Relaxed structures: In4GaN5

Biaxial strain was applied to In4GaN5 in the (001) plane. Positive strain is tensile. The atoms and the rest of the lattice relaxed, so that the only stress is the imposed one.

In4GaN5 (I-4), relaxed in SOGGA11 (VASP):
{"group": "I-4", "cell": {"a": 7.752, "c": 4.911}, "sites": [["Ga", "2d", 0, 0.5, 0.75], ["In", "8g", 0.1022, 0.7953, 0.2502], ["N", "2b", 0, 0, 0.5], ["N", "8g", 0.0907, 0.3131, 0.9784]]}

In4GaN5 (I-4), relaxed in r2SCAN+D4 (our DFT code):
{"group": "I-4", "cell": {"a": 7.711, "c": 4.888}, "sites": [["Ga", "2d", 0, 0.5, 0.75], ["In", "8g", 0.1021, 0.7955, 0.2503], ["N", "2b", 0, 0, 0.5], ["N", "8g", 0.0911, 0.3127, 0.9793]]}

In4GaN5 (I-4), relaxed in HSE12 (our DFT code):
{"group": "I-4", "cell": {"a": 7.696, "c": 4.877}, "sites": [["Ga", "2d", 0, 0.5, 0.75], ["In", "8g", 0.102, 0.7958, 0.2505], ["N", "2b", 0, 0, 0.5], ["N", "8g", 0.0916, 0.312, 0.9804]]}

In4GaN5 (I-4), -1.2% biaxial strain in the (001) plane, relaxed in r2SCAN (our DFT code):
{"group": "I-4", "cell": {"a": 7.64, "c": 4.976}, "sites": [["Ga", "2d", 0, 0.5, 0.75], ["In", "8g", 0.1023, 0.7955, 0.2504], ["N", "2b", 0, 0, 0.5], ["N", "8g", 0.0908, 0.3128, 0.9797]]}

In4GaN5 (I-4), -1.2% biaxial strain in the (001) plane, relaxed in PBEsol (our DFT code):
{"group": "I-4", "cell": {"a": 7.626, "c": 4.966}, "sites": [["Ga", "2d", 0, 0.5, 0.75], ["In", "8g", 0.1022, 0.7956, 0.2503], ["N", "2b", 0, 0, 0.5], ["N", "8g", 0.091, 0.3126, 0.98]]}

In4GaN5 (I-4), -1.2% biaxial strain in the (001) plane, relaxed in SOGGA11 (VASP):
{"group": "I-4", "cell": {"a": 7.659, "c": 4.992}, "sites": [["Ga", "2d", 0, 0.5, 0.75], ["In", "8g", 0.1028, 0.7955, 0.2504], ["N", "2b", 0, 0, 0.5], ["N", "8g", 0.0902, 0.3132, 0.9792]]}

In4GaN5 (I-4), -1.2% biaxial strain in the (001) plane, relaxed in r2SCAN+D4 (our DFT code):
{"group": "I-4", "cell": {"a": 7.618, "c": 4.963}, "sites": [["Ga", "2d", 0, 0.5, 0.75], ["In", "8g", 0.1023, 0.7955, 0.2504], ["N", "2b", 0, 0, 0.5], ["N", "8g", 0.0908, 0.3128, 0.9796]]}

In4GaN5 (I-4), -1.2% biaxial strain in the (001) plane, relaxed in HSE06 (our DFT code):
{"group": "I-4", "cell": {"a": 7.623, "c": 4.962}, "sites": [["Ga", "2d", 0, 0.5, 0.75], ["In", "8g", 0.1023, 0.7958, 0.2505], ["N", "2b", 0, 0, 0.5], ["N", "8g", 0.0912, 0.3121, 0.9806]]}

In4GaN5 (I-4), -1.2% biaxial strain in the (001) plane, relaxed in HSE12 (our DFT code):
{"group": "I-4", "cell": {"a": 7.604, "c": 4.95}, "sites": [["Ga", "2d", 0, 0.5, 0.75], ["In", "8g", 0.1023, 0.7958, 0.2506], ["N", "2b", 0, 0, 0.5], ["N", "8g", 0.0912, 0.3121, 0.9807]]}

In4GaN5 (I-4), +1.2% biaxial strain in the (001) plane, relaxed in r2SCAN (our DFT code):
{"group": "I-4", "cell": {"a": 7.826, "c": 4.825}, "sites": [["Ga", "2d", 0, 0.5, 0.75], ["In", "8g", 0.1018, 0.7956, 0.2502], ["N", "2b", 0, 0, 0.5], ["N", "8g", 0.0915, 0.3126, 0.979]]}

In4GaN5 (I-4), +1.2% biaxial strain in the (001) plane, relaxed in PBEsol (our DFT code):
{"group": "I-4", "cell": {"a": 7.811, "c": 4.814}, "sites": [["Ga", "2d", 0, 0.5, 0.75], ["In", "8g", 0.1018, 0.7957, 0.2501], ["N", "2b", 0, 0, 0.5], ["N", "8g", 0.0916, 0.3124, 0.9793]]}

In4GaN5 (I-4), +1.2% biaxial strain in the (001) plane, relaxed in SOGGA11 (VASP):
{"group": "I-4", "cell": {"a": 7.845, "c": 4.826}, "sites": [["Ga", "2d", 0, 0.5, 0.75], ["In", "8g", 0.1016, 0.7951, 0.2501], ["N", "2b", 0, 0, 0.5], ["N", "8g", 0.0912, 0.313, 0.9776]]}

In4GaN5 (I-4), +1.2% biaxial strain in the (001) plane, relaxed in r2SCAN+D4 (our DFT code):
{"group": "I-4", "cell": {"a": 7.804, "c": 4.81}, "sites": [["Ga", "2d", 0, 0.5, 0.75], ["In", "8g", 0.1018, 0.7956, 0.2501], ["N", "2b", 0, 0, 0.5], ["N", "8g", 0.0914, 0.3126, 0.9789]]}

In4GaN5 (I-4), +1.2% biaxial strain in the (001) plane, relaxed in HSE06 (our DFT code):
{"group": "I-4", "cell": {"a": 7.808, "c": 4.814}, "sites": [["Ga", "2d", 0, 0.5, 0.75], ["In", "8g", 0.1017, 0.7958, 0.2504], ["N", "2b", 0, 0, 0.5], ["N", "8g", 0.0918, 0.312, 0.9799]]}

In4GaN5 (I-4), +1.2% biaxial strain in the (001) plane, relaxed in HSE12 (our DFT code):
{"group": "I-4", "cell": {"a": 7.789, "c": 4.802}, "sites": [["Ga", "2d", 0, 0.5, 0.75], ["In", "8g", 0.1017, 0.7958, 0.2504], ["N", "2b", 0, 0, 0.5], ["N", "8g", 0.0919, 0.3119, 0.98]]}

In4GaN5 (I-4), +2.4% biaxial strain in the (001) plane, relaxed in r2SCAN (our DFT code):
{"group": "I-4", "cell": {"a": 7.919, "c": 4.745}, "sites": [["Ga", "2d", 0, 0.5, 0.75], ["In", "8g", 0.1016, 0.7956, 0.2501], ["N", "2b", 0, 0, 0.5], ["N", "8g", 0.0918, 0.3125, 0.9786]]}

In4GaN5 (I-4), +2.4% biaxial strain in the (001) plane, relaxed in PBEsol (our DFT code):
{"group": "I-4", "cell": {"a": 7.904, "c": 4.734}, "sites": [["Ga", "2d", 0, 0.5, 0.75], ["In", "8g", 0.1015, 0.7957, 0.2501], ["N", "2b", 0, 0, 0.5], ["N", "8g", 0.0919, 0.3123, 0.9789]]}

In4GaN5 (I-4), +2.4% biaxial strain in the (001) plane, relaxed in SOGGA11 (VASP):
{"group": "I-4", "cell": {"a": 7.938, "c": 4.736}, "sites": [["Ga", "2d", 0, 0.5, 0.75], ["In", "8g", 0.101, 0.795, 0.2499], ["N", "2b", 0, 0, 0.5], ["N", "8g", 0.0917, 0.3128, 0.9767]]}

In4GaN5 (I-4), +2.4% biaxial strain in the (001) plane, relaxed in r2SCAN+D4 (our DFT code):
{"group": "I-4", "cell": {"a": 7.896, "c": 4.729}, "sites": [["Ga", "2d", 0, 0.5, 0.75], ["In", "8g", 0.1016, 0.7956, 0.25], ["N", "2b", 0, 0, 0.5], ["N", "8g", 0.0918, 0.3125, 0.9785]]}

In4GaN5 (I-4), +2.4% biaxial strain in the (001) plane, relaxed in HSE06 (our DFT code):
{"group": "I-4", "cell": {"a": 7.901, "c": 4.736}, "sites": [["Ga", "2d", 0, 0.5, 0.75], ["In", "8g", 0.1014, 0.7957, 0.2503], ["N", "2b", 0, 0, 0.5], ["N", "8g", 0.0922, 0.3119, 0.9795]]}

In4GaN5 (I-4), +2.4% biaxial strain in the (001) plane, relaxed in HSE12 (our DFT code):
{"group": "I-4", "cell": {"a": 7.881, "c": 4.723}, "sites": [["Ga", "2d", 0, 0.5, 0.75], ["In", "8g", 0.1014, 0.7958, 0.2503], ["N", "2b", 0, 0, 0.5], ["N", "8g", 0.0922, 0.3119, 0.9796]]}

In4GaN5 (I-4), +2.4% biaxial strain in the (001) plane, other dimensions held, relaxed in r2SCAN (our DFT code):
{"group": "I-4", "cell": {"a": 7.919, "c": 4.902}, "sites": [["Ga", "2d", 0, 0.5, 0.75], ["In", "8g", 0.1018, 0.7957, 0.2506], ["N", "2b", 0, 0, 0.5], ["N", "8g", 0.0915, 0.3126, 0.9794]]}

In4GaN5 (I-4), +2.4% biaxial strain in the (001) plane, other dimensions held, relaxed in PBEsol (our DFT code):
{"group": "I-4", "cell": {"a": 7.904, "c": 4.892}, "sites": [["Ga", "2d", 0, 0.5, 0.75], ["In", "8g", 0.1018, 0.7958, 0.2505], ["N", "2b", 0, 0, 0.5], ["N", "8g", 0.0917, 0.3124, 0.9797]]}

In4GaN5 (I-4), +2.4% biaxial strain in the (001) plane, other dimensions held, relaxed in SOGGA11 (VASP):
{"group": "I-4", "cell": {"a": 7.938, "c": 4.911}, "sites": [["Ga", "2d", 0, 0.5, 0.75], ["In", "8g", 0.1017, 0.7953, 0.2504], ["N", "2b", 0, 0, 0.5], ["N", "8g", 0.0911, 0.3131, 0.978]]}

In4GaN5 (I-4), +2.4% biaxial strain in the (001) plane, other dimensions held, relaxed in r2SCAN+D4 (our DFT code):
{"group": "I-4", "cell": {"a": 7.896, "c": 4.888}, "sites": [["Ga", "2d", 0, 0.5, 0.75], ["In", "8g", 0.1018, 0.7957, 0.2505], ["N", "2b", 0, 0, 0.5], ["N", "8g", 0.0915, 0.3126, 0.9793]]}

In4GaN5 (I-4), +2.4% biaxial strain in the (001) plane, other dimensions held, relaxed in HSE06 (our DFT code):
{"group": "I-4", "cell": {"a": 7.901, "c": 4.89}, "sites": [["Ga", "2d", 0, 0.5, 0.75], ["In", "8g", 0.1017, 0.7959, 0.2507], ["N", "2b", 0, 0, 0.5], ["N", "8g", 0.092, 0.3119, 0.9803]]}

In4GaN5 (I-4), +2.4% biaxial strain in the (001) plane, other dimensions held, relaxed in HSE12 (our DFT code):
{"group": "I-4", "cell": {"a": 7.881, "c": 4.877}, "sites": [["Ga", "2d", 0, 0.5, 0.75], ["In", "8g", 0.1017, 0.7959, 0.2507], ["N", "2b", 0, 0, 0.5], ["N", "8g", 0.092, 0.3119, 0.9804]]}
